In3Y3RhCuZn (P-62c)

This crystal was built from Mg3Y3RhCuZn (P-6) by rearranging the Zn and Rh atoms into a pattern of space group P-62c, then replacing Mg by In.

Structure relaxed by r2SCAN in the program VASP. Relaxed separately: PBEsol (VASP) and the machine-learned potential MACE-MPA-0.

Computing times, on virtual CPUs of a shared Intel Xeon server
Method | k-points | One run
r2SCAN (VASP) | 5×5×4 | not given
r2SCAN (GPAW) | 5×5×4 | 19 min on 8 CPUs
PBEsol (VASP) | 5×5×4 | not given
MS-B86bl (VASP) | 5×5×4 | not given
MACE-MPA-0 | n/a | under 1 s on 1 CPU
One run is the wall time to compute the 18-atom cell from scratch, at fixed geometry with those k-points, plus any analysis of its bands, orbitals and charges, which differs between methods.

The density of states is a broadened average over interpolated bands, and can be 20% or more from the value at the Fermi level itself.

The crystal is hexagonal (P-62c). Its primitive cell in POSCAR format:
In3Y3RhCuZn
1.0
6.4499 3.7239 0
-6.4499 3.7239 0
0 0 8.0072
In Cu Zn Rh Y
6 2 2 2 6
Direct
0.3312 0.9147 0.25
0.3456 0.9219 0.75
0.0929 0.4165 0.25
0.0857 0.4237 0.75
0.5911 0.6764 0.25
0.5838 0.662 0.75
0.3384 0.6692 0
0.3384 0.6692 0.5
0.6717 0.3358 0.25
0.005 0.0025 0.75
0.6717 0.3358 0.75
0.005 0.0025 0.25
0.9271 0.6692 0
0.9271 0.6692 0.5
0.3384 0.2579 0
0.3384 0.2579 0.5
0.7496 0.0805 0
0.7496 0.0805 0.5

Method | Formation energy (eV/atom) | Volume per atom (Å³) | Bulk modulus (GPa) | Density of states within 0.4 eV of E_F (states/eV per atom)
r2SCAN | −0.649 | 21.37 | n/a | 0.55
PBEsol | −0.585 | 20.72 | n/a | 0.58
MACE-MPA-0 | −0.564 | 21.72 | 78 | n/a

It has no band gap in r2SCAN.

At 0 K, MACE-MPA-0 finds no imaginary vibration at the zone centre.